Relaxed structures: Cd3SSeTe

In Cd3SSeTe, every Cd atom was replaced by Hg or Pb. Each began in the structure of Cd3SSeTe, and the atoms and the lattice relaxed within its symmetry.

Cd3SSeTe (P3m1), relaxed in PBEsol (our DFT code):
{"group": "P3m1", "cell": {"a": 4.33, "c": 10.651}, "sites": [["Cd", "1a", 0, 0, 0.3575], ["Cd", "1b", "1/3", "2/3", 0.9864], ["Cd", "1c", "2/3", "1/3", 0.6577], ["S", "1a", 0, 0, 0.5933], ["Se", "1c", "2/3", "1/3", 0.9057], ["Te", "1b", "1/3", "2/3", 0.2494]]}

Cd3SSeTe (P3m1), relaxed in LDA (GPAW):
{"group": "P3m1", "cell": {"a": 4.269, "c": 10.496}, "sites": [["Cd", "1a", 0, 0, 0.357], ["Cd", "1b", "1/3", "2/3", 0.987], ["Cd", "1c", "2/3", "1/3", 0.6575], ["S", "1a", 0, 0, 0.5932], ["Se", "1c", "2/3", "1/3", 0.9058], ["Te", "1b", "1/3", "2/3", 0.2495]]}

Hg3SSeTe (P3m1), relaxed in PBEsol (our DFT code):
{"group": "P3m1", "cell": {"a": 4.359, "c": 10.731}, "sites": [["Hg", "1a", 0, 0, 0.3573], ["Hg", "1b", "1/3", "2/3", 0.9881], ["Hg", "1c", "2/3", "1/3", 0.657], ["S", "1a", 0, 0, 0.5923], ["Se", "1c", "2/3", "1/3", 0.9057], ["Te", "1b", "1/3", "2/3", 0.2495]]}

Hg3SSeTe (P3m1), relaxed in LDA (GPAW):
{"group": "P3m1", "cell": {"a": 4.315, "c": 10.611}, "sites": [["Hg", "1a", 0, 0, 0.3564], ["Hg", "1b", "1/3", "2/3", 0.9889], ["Hg", "1c", "2/3", "1/3", 0.6568], ["S", "1a", 0, 0, 0.5923], ["Se", "1c", "2/3", "1/3", 0.9059], ["Te", "1b", "1/3", "2/3", 0.2497]]}

Hg3SSeTe (P3m1), relaxed in r2SCAN (our DFT code):
{"group": "P3m1", "cell": {"a": 4.403, "c": 10.809}, "sites": [["Hg", "1a", 0, 0, 0.3562], ["Hg", "1b", "1/3", "2/3", 0.9886], ["Hg", "1c", "2/3", "1/3", 0.6578], ["S", "1a", 0, 0, 0.5917], ["Se", "1c", "2/3", "1/3", 0.9059], ["Te", "1b", "1/3", "2/3", 0.2499]]}

Pb3SSeTe (P3m1), unstable to distortion according to a learned potential, relaxed in PBEsol (our DFT code):
{"group": "P3m1", "cell": {"a": 4.232, "c": 14.473}, "sites": [["Pb", "1a", 0, 0, 0.3595], ["Pb", "1b", "1/3", "2/3", 0.9989], ["Pb", "1c", "2/3", "1/3", 0.6713], ["S", "1a", 0, 0, 0.5834], ["Se", "1c", "2/3", "1/3", 0.8978], ["Te", "1b", "1/3", "2/3", 0.2392]]}

Pb3SSeTe (P3m1), unstable to distortion according to a learned potential, relaxed in r2SCAN (our DFT code):
{"group": "P3m1", "cell": {"a": 4.227, "c": 15.202}, "sites": [["Pb", "1a", 0, 0, 0.3564], ["Pb", "1b", "1/3", "2/3", 0.9971], ["Pb", "1c", "2/3", "1/3", 0.6699], ["S", "1a", 0, 0, 0.585], ["Se", "1c", "2/3", "1/3", 0.9001], ["Te", "1b", "1/3", "2/3", 0.2415]]}

Hg3SSeTe (P3m1), held on the lattice of Cd3SSeTe, relaxed in PBEsol (our DFT code):
{"group": "P3m1", "cell": {"a": 4.33, "c": 10.651}, "sites": [["Hg", "1a", 0, 0, 0.3578], ["Hg", "1b", "1/3", "2/3", 0.9878], ["Hg", "1c", "2/3", "1/3", 0.6563], ["S", "1a", 0, 0, 0.5932], ["Se", "1c", "2/3", "1/3", 0.9056], ["Te", "1b", "1/3", "2/3", 0.2493]]}

Hg3SSeTe (P3m1), held on the lattice of Cd3SSeTe, relaxed in r2SCAN (our DFT code):
{"group": "P3m1", "cell": {"a": 4.374, "c": 10.738}, "sites": [["Hg", "1a", 0, 0, 0.3566], ["Hg", "1b", "1/3", "2/3", 0.9884], ["Hg", "1c", "2/3", "1/3", 0.6573], ["S", "1a", 0, 0, 0.5924], ["Se", "1c", "2/3", "1/3", 0.9058], ["Te", "1b", "1/3", "2/3", 0.2496]]}
